Monoclinic Ba2MgHgO4 from first principles

Ba2MgHgO4 was modelled from BaZnO2 (R-3m) by making a 1 + 1 superlattice of Zn and Hg (10-10) planes (on the ordered crystal's own axes), then replacing Zn by Mg.

Method
PBEsol: plane-wave DFT (VASP), gave the structure
HSE06: hybrid DFT (Quantum ESPRESSO), at the PBEsol geometry
PET-OMat-S: machine-learned potential, relaxed for itself
r2SCAN: meta-GGA DFT (GPAW), relaxed for itself

Computing times, on virtual CPUs of a shared AMD EPYC server
Method | k-points | One run
PBEsol (VASP) | 6×4×4 | not given
r2SCAN (GPAW) | 6×4×4 | 4 min on 8 CPUs
HSE06 (Quantum ESPRESSO) | 3×2×2 | not given
M06 (VASP) | 3×2×2 | not given
PET-OMat-S | n/a | under 1 s on 1 CPU
One run is the wall time to compute the 8-atom cell from scratch, at fixed geometry with those k-points, plus any analysis of its bands, orbitals and charges, which differs between methods.

Spin-orbit coupling is left out of the properties listed below, though the crystal holds Hg.

Structure
The crystal is monoclinic (P2/m). Its primitive cell in POSCAR format:
Ba2MgHgO4
1.0
4.0531 0 0
0 6.4156 -2.3346
0 -0.0071 6.9852
O Hg Mg Ba
4 1 1 2
Direct
0 0.8062 0.6004
0.5 0.787 0.0955
0 0.1938 0.3996
0.5 0.213 0.9045
0 0.5 0.5
0.5 0.5 0
0 0 0
0.5 0 0.5

Ba has 6 O at 2.64 to 2.71 Å.

Stability
At 0 K, PBEsol finds almost no stiffness against one strain.

Properties
Band gap (eV): PBEsol gives 1.90, HSE06 gives 3.08, r2SCAN gives 2.35
Formation energy (eV/atom): PBEsol gives −1.932
Volume per atom (Å³): PBEsol gives 22.70, PET-OMat-S gives 24.21, r2SCAN gives 23.56
Bulk modulus (GPa): PET-OMat-S gives 44
Harmonic-mean electron mass (m_e): r2SCAN gives 1.110
Long-wavelength refractive index: PBEsol gives 1.97
Highest TO phonon at Γ (cm⁻¹): PBEsol gives 773, PET-OMat-S gives 752

In PBEsol the gap is indirect; the valence edge is mainly O p; the conduction edge is mainly O p.